Relaxed structures: Mg2CoSn

Biaxial strain was applied to Mg2CoSn in the (0001) plane. Positive strain is tensile. Indices refer to the conventional cell of the ordered crystal (P63/mmc). The atoms and the rest of the lattice relaxed, so that the only stress is the imposed one.

Mg2CoSn (P63/mmc), -0.5% biaxial strain in the (0001) plane, relaxed in r2SCAN (VASP):
{"group": "P6_3/mmc", "cell": {"a": 4.368, "c": 8.666}, "sites": [["Co", "2c", "1/3", "2/3", 0.25], ["Mg", "4f", "1/3", "2/3", 0.5768], ["Sn", "2b", 0, 0, 0.25]]}

Mg2CoSn (P63/mmc), -0.5% biaxial strain in the (0001) plane, relaxed in PBEsol (VASP):
{"group": "P6_3/mmc", "cell": {"a": 4.36, "c": 8.613}, "sites": [["Co", "2c", "1/3", "2/3", 0.25], ["Mg", "4f", "1/3", "2/3", 0.576], ["Sn", "2b", 0, 0, 0.25]]}

Mg2CoSn (P63/mmc), +0.5% biaxial strain in the (0001) plane, relaxed in r2SCAN (VASP):
{"group": "P6_3/mmc", "cell": {"a": 4.412, "c": 8.61}, "sites": [["Co", "2c", "1/3", "2/3", 0.25], ["Mg", "4f", "1/3", "2/3", 0.5762], ["Sn", "2b", 0, 0, 0.25]]}

Mg2CoSn (P63/mmc), +0.5% biaxial strain in the (0001) plane, relaxed in PBEsol (VASP):
{"group": "P6_3/mmc", "cell": {"a": 4.404, "c": 8.555}, "sites": [["Co", "2c", "1/3", "2/3", 0.25], ["Mg", "4f", "1/3", "2/3", 0.5755], ["Sn", "2b", 0, 0, 0.25]]}

Mg2CoSn (P63/mmc), +1% biaxial strain in the (0001) plane, relaxed in r2SCAN (VASP):
{"group": "P6_3/mmc", "cell": {"a": 4.434, "c": 8.582}, "sites": [["Co", "2c", "1/3", "2/3", 0.25], ["Mg", "4f", "1/3", "2/3", 0.5759], ["Sn", "2b", 0, 0, 0.25]]}

Mg2CoSn (P63/mmc), +1% biaxial strain in the (0001) plane, relaxed in PBEsol (VASP):
{"group": "P6_3/mmc", "cell": {"a": 4.426, "c": 8.526}, "sites": [["Co", "2c", "1/3", "2/3", 0.25], ["Mg", "4f", "1/3", "2/3", 0.5753], ["Sn", "2b", 0, 0, 0.25]]}

Mg2CoSn (P63/mmc), +1% biaxial strain in the (0001) plane, other dimensions held, relaxed in r2SCAN (VASP):
{"group": "P6_3/mmc", "cell": {"a": 4.434, "c": 8.638}, "sites": [["Co", "2c", "1/3", "2/3", 0.25], ["Mg", "4f", "1/3", "2/3", 0.5763], ["Sn", "2b", 0, 0, 0.25]]}

Mg2CoSn (P63/mmc), +1% biaxial strain in the (0001) plane, other dimensions held, relaxed in PBEsol (VASP):
{"group": "P6_3/mmc", "cell": {"a": 4.426, "c": 8.584}, "sites": [["Co", "2c", "1/3", "2/3", 0.25], ["Mg", "4f", "1/3", "2/3", 0.5756], ["Sn", "2b", 0, 0, 0.25]]}
